Computed properties of MgIn2ZnSn2 (Ibam)

MgIn2ZnSn2 was built from MgIn2GaSn2 (Ibam) by replacing Ga by Zn.

The geometry is from r2SCAN (our DFT code, 500 eV cutoff) under symmetry constraints. Values from PBEsol (our DFT code), the machine-learned potential PET-OMat-S and r2SCAN+D3(BJ) (our DFT code) follow a separate relaxation.

Computing times, on virtual CPUs of a shared AMD EPYC server
Method | k-points | One run
r2SCAN (our DFT code) | 6×6×6 | 1.9 min on 1 CPU
r2SCAN (GPAW) | 6×6×6 | not given
PBEsol (our DFT code) | 6×6×6 | 65 s on 1 CPU
r2SCAN+D3(BJ) (our DFT code) | 6×6×6 | 59 s on 1 CPU
HSE06 (our DFT code) | 6×6×6 | 62 s on 12 CPUs
PET-OMat-S | n/a | under 1 s on 1 CPU
One run is the wall time to compute the 12-atom cell from scratch, at fixed geometry with those k-points, plus any analysis of its bands, orbitals and charges, which differs between methods.

The density of states is a broadened average over interpolated bands, and can be 20% or more from the value at the Fermi level itself.

Orthorhombic, Ibam (No. 72), with a = 6.175 Å, b = 14.532 Å, c = 6.578 Å
Mg 4a (0, 0, 1/4)
Zn 4b (0, 1/2, 1/4)
In 8j (0.235, 0.1663, 0)
Sn 8j (0.227, 0.3725, 0)

Property | r2SCAN | PBEsol | PET-OMat-S | r2SCAN+D3(BJ)
Formation energy (eV/atom) | 0.018 | −0.009 | −0.007 | 0.011
Volume per atom (Å³) | 24.60 | 24.10 | 25.80 | 24.01
Bulk modulus (GPa) | n/a | n/a | 39 | n/a
Density of states within 0.4 eV of E_F (states/eV per atom) | 0.35 | 0.39 | n/a | 0.35
Highest phonon at Γ (cm⁻¹) | n/a | 232 | 217 | n/a

It has no band gap in r2SCAN. It has none in HSE06 either.

At 0 K, PBEsol finds a vibration that is very soft or unstable.